Computed properties of YInTeSe (R3m)

This crystal was built from YBiTeSe (R3m; itself made from BiSe by substitution) by replacing Bi by In.

How was it computed?
PBEsol: plane-wave DFT (GPAW), gave the structure
SevenNet-l3i5: machine-learned potential, relaxed for itself
r2SCAN+rVV10: meta-GGA DFT (VASP), at the PBEsol geometry

Computing times, on virtual CPUs of a shared server
Method | k-points | One run
PBEsol (GPAW) | 11×11×11 | 4.6 min on 6 CPUs
r2SCAN+rVV10 (VASP) | 11×11×11 | not given
SevenNet-l3i5 | n/a | under 1 s on 1 CPU
One run is the wall time to compute the 4-atom cell from scratch, at fixed geometry with those k-points, plus any analysis of its bands, orbitals and charges, which differs between methods.

The cell's proportions changed by 31% as it relaxed. Spin-orbit coupling is left out of the properties listed below, though the crystal holds Te.

What does the calculation predict?
Band gap (eV): PBEsol gives 0.00, r2SCAN+rVV10 gives 0.20
Formation energy (eV/atom): PBEsol gives −1.116, SevenNet-l3i5 gives −1.117
Volume per atom (Å³): PBEsol gives 29.41, SevenNet-l3i5 gives 32.69
Bulk modulus (GPa): SevenNet-l3i5 gives 25

It has no band gap in PBEsol.

What is known of its stability?
At 0 K, SevenNet-l3i5 finds no imaginary vibration in a supercell of 16 atoms.

Where are the atoms?
Trigonal, R3m (No. 160, hexagonal axes), with a = 4.183 Å, c = 23.288 Å
Se 3a (0, 0, 0.2374)
Y 3a (0, 0, 0.5058)
Te 3a (0, 0, 0.7586)
In 3a (0, 0, 0.9981)

Y has 3 Se at 2.85 and 3 Te at 3.06 Å; In has 3 Se at 3.26 and 3 Te at 3.26 Å.